Relaxed structures: W

The amount of Nb in W was varied, by putting it in place of one W atom in cells of 32, 16 and 8 atoms. In each cell the atoms and the lattice relaxed.

Nb substituting for W in W (Im-3m), 3.12% Nb, relaxed in r2SCAN (our DFT code):
{"group": "Fm-3m", "cell": {"a": 12.686}, "sites": [["Nb", "4a", 0, 0, 0], ["W", "4b", 0, 0, 0.5], ["W", "8c", 0.25, 0.25, 0.25], ["W", "24d", 0, 0.25, 0.25], ["W", "24e", 0, 0, 0.2505], ["W", "32f", 0.1248, 0.1248, 0.3752], ["W", "32f", 0.1257, 0.1257, 0.1257]]}

Nb substituting for W in W (Im-3m), 6.25% Nb, relaxed in r2SCAN (our DFT code):
{"group": "Pm-3m", "cell": {"a": 6.351}, "sites": [["Nb", "1a", 0, 0, 0], ["W", "1b", 0.5, 0.5, 0.5], ["W", "3c", 0, 0.5, 0.5], ["W", "3d", 0, 0, 0.5], ["W", "8g", 0.251, 0.251, 0.251]]}

Nb substituting for W in W (Im-3m), 12.5% Nb, relaxed in r2SCAN (our DFT code):
{"group": "Im-3m", "cell": {"a": 6.366}, "sites": [["Nb", "2a", 0, 0, 0], ["W", "6b", 0, 0, 0.5], ["W", "8c", 0.25, 0.25, 0.25]]}

Nb substituting for W in W (Im-3m), 12.5% Nb, relaxed in PBE (GPAW):
{"group": "Im-3m", "cell": {"a": 6.39}, "sites": [["Nb", "2a", 0, 0, 0], ["W", "6b", 0, 0, 0.5], ["W", "8c", 0.25, 0.25, 0.25]]}

Nb substituting for W in W (Im-3m), 12.5% Nb, relaxed in LAK (VASP):
{"group": "Im-3m", "cell": {"a": 6.445}, "sites": [["Nb", "2a", 0, 0, 0], ["W", "6b", 0, 0, 0.5], ["W", "8c", 0.25, 0.25, 0.25]]}
